InGa4P5 (Imm2)

The starting structure is that of GaP (F-43m), with 1/5 of the Ga replaced by In in one ordered arrangement.

PBE: plane-wave DFT (VASP), gave the structure
HSE06@PBE: hybrid DFT (GPAW), at the PBE geometry
PET-OMAD-S: machine-learned potential, relaxed for itself

Computing times, on virtual CPUs of a shared server
Method | k-points | One run
PBE (VASP) | 6×6×6 | not given
HSE06@PBE (GPAW) | 4×4×4 | 12 min on 4 CPUs
PET-OMAD-S | n/a | under 1 s on 1 CPU
One run is the wall time to compute the 10-atom cell from scratch, at fixed geometry with those k-points, plus any analysis of its bands, orbitals and charges, which differs between methods.

The formation energy's elemental references include orthorhombic P.

data_InGa4P5
_symmetry_space_group_name_H-M 'Imm2'
_symmetry_Int_Tables_number 44
_cell_length_a 3.952
_cell_length_b 19.789
_cell_length_c 5.595
_cell_angle_alpha 90
_cell_angle_beta 90
_cell_angle_gamma 90
loop_
_atom_site_label
_atom_site_fract_x
_atom_site_fract_y
_atom_site_fract_z
P1 0 0.1066 0.2584
P2 0 0.5 0.2177
P3 0 0.2999 0.2566
Ga1 0 0.3966 0.9995
Ga2 0 0.2027 0.0017
In1 0 0 0.9999

In has 4 P at 2.53 to 2.56 Å; Ga has 4 P at 2.38 to 2.41 Å.

Property | Method and value
Band gap (eV) | PBE gives 1.19, HSE06@PBE gives 1.99
Formation energy (eV/atom) | PBE gives −0.372, PET-OMAD-S gives −0.352
Volume per atom (Å³) | PBE gives 21.88, PET-OMAD-S gives 21.08
Bulk modulus (GPa) | PBE gives 72, PET-OMAD-S gives 75
Harmonic-mean electron mass (m_e) | PBE gives 0.088
Harmonic-mean hole mass (m_e) | PBE gives 0.19
Shear modulus (GPa) | PBE gives 46, PET-OMAD-S gives 40
Highest TO phonon at Γ (cm⁻¹) | PBE gives 364, PET-OMAD-S gives 371

In PBE the gap is direct; the valence edge is mainly P p; the conduction edge is mainly P s and Ga s.

At 0 K, PBE finds no imaginary vibration at the zone centre.